Computed properties of Cd2Mg4S5O (Cm)

Cd2Mg4S5O was derived from CdZn2O3 (P3m1; itself made from ZnO by substitution) by replacing Zn by Mg, then replacing 83.3% of the O by S in an ordered pattern.

We optimised the atoms and lattice with plane-wave r2SCAN, keeping the symmetry. We then ran the hybrid HSE06 on the result.

Computing times, on virtual CPUs of a shared AMD EPYC server
Method | k-points | One run
r2SCAN | 7×7×7 | 2.3 min on 2 CPUs
DSH | 4×4×4 | 2.2 min on 2 CPUs
HSE06 | 5×5×5 | 78 s on 6 CPUs
One run is the wall time to compute the 12-atom cell from scratch, at fixed geometry with those k-points, plus any analysis of its bands, orbitals and charges, which differs between methods. One run of DSH leaves out the run for its permittivity. Semilocal runs correct the energies, forces and stresses of HSE06 for a coarse k-mesh, and a single run's time leaves them out.

The formation energy's elemental references include the S8 molecule. The HSE06 k-mesh is coarse, which can put its gap about 0.05 eV off.

Band gap (eV): r2SCAN gives 1.80, HSE06 gives 2.27
Formation energy (eV/atom): r2SCAN gives −1.477
Volume per atom (Å³): r2SCAN gives 21.45

In r2SCAN the gap is direct in this ordered cell; the valence edge is mainly S p; the conduction edge is mainly Mg s and S s. The hybrid DSH in a DFT program disagrees on the band gap, giving 3.05 eV. PBEsol in a DFT program disagrees on the band gap, giving 1.18 eV.

At 0 K, r2SCAN finds no imaginary vibration at the zone centre, though the machine-learned potential MACE-MPA-0 finds it unstable, with imaginary vibration at the zone centre (down to 114i cm⁻¹). Its r2SCAN energy of mixing from CdMg2O3 and CdMg2S3 in the P3m1 structure is +47 meV/atom.

{"space_group": "Cm (No. 8)", "abc_angstrom": [20.447, 3.92, 6.803], "angles": [90, 109.29, 90], "sites": [["S", "2a", 0.9651, 0, 0.6226], ["S", "2a", 0.4686, 0, 0.1425], ["S", "2a", 0.2797, 0, 0.6244], ["S", "2a", 0.7833, 0, 0.1112], ["S", "2a", 0.1277, 0, 0.1245], ["O", "2a", 0.6219, 0, 0.6278], ["Mg", "2a", 0.0037, 0, 0.9977], ["Mg", "2a", 0.5182, 0, 0.522], ["Mg", "2a", 0.1529, 0, 0.5215], ["Mg", "2a", 0.6578, 0, 0.9469], ["Cd", "2a", 0.8313, 0, 0.4978], ["Cd", "2a", 0.3398, 0, 0.0112]]}